Crystal record: ZrHf2NbN4 (Cmmm)

This crystal was built from ZrTi2NbN4 (Cmmm; itself made from TiN by substitution) by replacing Ti by Hf.

Method
GPAW relaxed the cell in PBEsol, with GPAW's PBE PAW data sets, plane waves to 850 eV, Gaussian smearing of 0.1 eV. A copy was also relaxed with the machine-learned potential PET-MAD-S 1.6.

Computing times, on virtual CPUs of a shared server
Method | k-points | One run
PBEsol (GPAW) | 8×8×13 | 3.8 min on 8 CPUs
TPSS (Quantum ESPRESSO) | 8×8×13 | not given
PET-MAD-S 1.6 | n/a | under 1 s on 1 CPU
One run is the wall time to compute the 8-atom cell from scratch, at fixed geometry with those k-points, plus any analysis of its bands, orbitals and charges, which differs between methods.

The density of states is a broadened average over interpolated bands, and can be 20% or more from the value at the Fermi level itself.

Structure
The crystal is orthorhombic (Cmmm). Its primitive cell in POSCAR format:
ZrHf2NbN4
1.0
3.1629 -4.4842 0
3.1629 4.4842 0
0 0 3.1733
N Hf Zr Nb
4 2 1 1
Direct
0.2507 0.7493 0
0.7477 0.7477 0.5
0.2523 0.2523 0.5
0.7493 0.2507 0
0.5 0 0.5
0 0.5 0.5
0 0 0
0.5 0.5 0

Properties
Method | Formation energy (eV/atom) | Volume per atom (Å³) | Bulk modulus (GPa) | Density of states at E_F (states/eV per atom)
PBEsol | −1.743 | 11.25 | n/a | 0.37
PET-MAD-S 1.6 | −1.742 | 11.56 | 229 | n/a

It has no band gap in PBEsol, and the states at the Fermi level are mainly Nb d and Hf d.

Stability
At 0 K, PET-MAD-S 1.6 finds it unstable, with imaginary vibration at the zone centre (down to 97i cm⁻¹).